Relaxed structures: Al

Films of Al with (111) faces were cut to different thicknesses. Each has the bulk's composition, and bare surfaces. The in-plane lattice was held at the bulk's, and all atoms relaxed.

The (111) surface of Al (Fm-3m), 7.0 Å film, relaxed in PBE (VASP):
3
Lattice="2.855 0 0 -1.4275 2.4725 0 0 0 17.6632" pbc="T T F"
Al 1.428 0.824 6.506
Al 0 1.648 8.832
Al 0 0 11.157

The (111) surface of Al (Fm-3m), 7.0 Å film, relaxed in r2SCAN (VASP):
3
Lattice="2.821 0 0 -1.4105 2.4431 0 0 0 17.6632" pbc="T T F"
Al 1.411 0.814 6.536
Al 0 1.629 8.832
Al 0 0 11.127

The (111) surface of Al (Fm-3m), 9.3 Å film, relaxed in PBE (VASP):
4
Lattice="2.855 0 0 -1.4275 2.4725 0 0 0 19.9949" pbc="T T F"
Al 1.428 0.824 6.491
Al 0 1.648 8.838
Al 0 0 11.157
Al 1.428 0.824 13.504

The (111) surface of Al (Fm-3m), 9.3 Å film, relaxed in PBEsol (Quantum ESPRESSO):
4
Lattice="2.8366 0 0 -1.4183 2.4565 0 0 0 19.9949" pbc="T T F"
Al 1.418 0.819 6.522
Al 0 1.638 8.848
Al 0 0 11.147
Al 1.418 0.819 13.473

The (111) surface of Al (Fm-3m), 9.3 Å film, relaxed in r2SCAN (VASP):
4
Lattice="2.821 0 0 -1.4105 2.4431 0 0 0 19.9949" pbc="T T F"
Al 1.411 0.814 6.556
Al 0 1.629 8.86
Al 0 0 11.135
Al 1.411 0.814 13.439

The (111) surface of Al (Fm-3m), 11.7 Å film, relaxed in PBE (VASP):
5
Lattice="2.855 0 0 -1.4275 2.4725 0 0 0 22.3265" pbc="T T F"
Al 1.428 0.824 6.448
Al 0 1.648 8.811
Al 0 0 11.163
Al 1.428 0.824 13.516
Al 0 1.648 15.879

The (111) surface of Al (Fm-3m), 11.7 Å film, relaxed in PBEsol (Quantum ESPRESSO):
5
Lattice="2.8366 0 0 -1.4183 2.4565 0 0 0 22.3265" pbc="T T F"
Al 1.418 0.819 6.479
Al 0 1.638 8.826
Al 0 0 11.163
Al 1.418 0.819 13.501
Al 0 1.638 15.847

The (111) surface of Al (Fm-3m), 11.7 Å film, relaxed in r2SCAN (VASP):
5
Lattice="2.821 0 0 -1.4105 2.4431 0 0 0 22.3265" pbc="T T F"
Al 1.411 0.814 6.507
Al 0 1.629 8.842
Al 0 0 11.163
Al 1.411 0.814 13.484
Al 0 1.629 15.819

The (111) surface of Al (Fm-3m), 14.0 Å film, relaxed in PBE (VASP):
6
Lattice="2.855 0 0 -1.4275 2.4725 0 0 0 24.6581" pbc="T T F"
Al 1.428 0.824 6.457
Al 0 1.648 8.811
Al 0 0 11.155
Al 1.428 0.824 13.503
Al 0 1.648 15.847
Al 0 0 18.201

The (111) surface of Al (Fm-3m), 14.0 Å film, relaxed in PBEsol (Quantum ESPRESSO):
6
Lattice="2.8366 0 0 -1.4183 2.4565 0 0 0 24.6581" pbc="T T F"
Al 1.418 0.819 6.503
Al 0 1.638 8.838
Al 0 0 11.165
Al 1.418 0.819 13.494
Al 0 1.638 15.82
Al 0 0 18.155

The (111) surface of Al (Fm-3m), 14.0 Å film, relaxed in r2SCAN (VASP):
6
Lattice="2.821 0 0 -1.4105 2.4431 0 0 0 24.6581" pbc="T T F"
Al 1.411 0.814 6.544
Al 0 1.629 8.865
Al 0 0 11.174
Al 1.411 0.814 13.484
Al 0 1.629 15.793
Al 0 0 18.114
